Relaxed structures: HfSe2

In a sheet of HfSe2, every Hf atom was replaced by Ge, Zr or Sn. Each began in the structure of HfSe2, and the atoms and the in-plane lattice relaxed within its symmetry.

A sheet of GeSe2, held on the lattice of HfSe2, relaxed in PBEsol (GPAW):
3
Lattice="-1.8561 3.2148 0 -1.8561 -3.2148 0 0 0 16.2693" pbc="T T F"
Se -1.856 1.072 6.669
Ge 0 0 8.135
Se -1.856 -1.072 9.601
